KScPb2Se6 (Amm2)

KScPb2Se6 was modelled from KScSn2O6 (Cm; itself made from BaTiO3 by substitution) by replacing Sn by Pb, then replacing O by Se.

The geometry is from r2SCAN (VASP, 520 eV cutoff) under symmetry constraints. Values from PBEsol (VASP) and the machine-learned potential MACE-MPA-0 follow a separate relaxation.

Computing times, on virtual CPUs of a shared server
Method | k-points | One run
r2SCAN (VASP) | 6×6×3 | not given
r2SCAN (GPAW) | 6×6×3 | 28 min on 8 CPUs
PBEsol (VASP) | 6×6×3 | not given
r2SCAN+rVV10 (VASP) | 6×6×3 | not given
MACE-MPA-0 | n/a | under 1 s on 1 CPU
One run is the wall time to compute the 10-atom cell from scratch, at fixed geometry with those k-points, plus any analysis of its bands, orbitals and charges, which differs between methods.

An atom moved by 1.3 Å as the cell relaxed, so its bonds may not be those that it was built with. The cell's proportions changed by 94% as it relaxed. A machine-learned potential finds that this structure, once disturbed, distorts and gains at least 64 meV per atom. The density of states is a broadened average over interpolated bands, and can be 20% or more from the value at the Fermi level itself.

The crystal is orthorhombic (Amm2). Its primitive cell in extended XYZ format, in Å:
10
Lattice="5.4987 -2.6991 0.0113 5.4987 2.6991 0.0113 -0.0231 0 11.2623" pbc="T T T"
Se 3.338 1.344 3.254
Se 3.338 -1.344 3.254
Se 6.079 0 5.611
Se 3.328 1.344 7.957
Se 3.328 -1.344 7.957
Se 5.977 0 11.242
K 9.349 0 11.249
Sc 8.632 0 5.616
Pb 6.064 0 2.764
Pb 6.052 0 8.458

Formation energy (eV/atom): r2SCAN gives −0.785, PBEsol gives −0.645, MACE-MPA-0 gives −0.664
Volume per atom (Å³): r2SCAN gives 33.43, PBEsol gives 32.36, MACE-MPA-0 gives 36.58
Density of states at E_F (states/eV per atom): r2SCAN gives 0.17, PBEsol gives 0.20

It has no band gap in r2SCAN, and the states at the Fermi level are mainly Se p.

At 0 K, MACE-MPA-0 finds it unstable, with imaginary vibration at the zone centre (down to 27i cm⁻¹).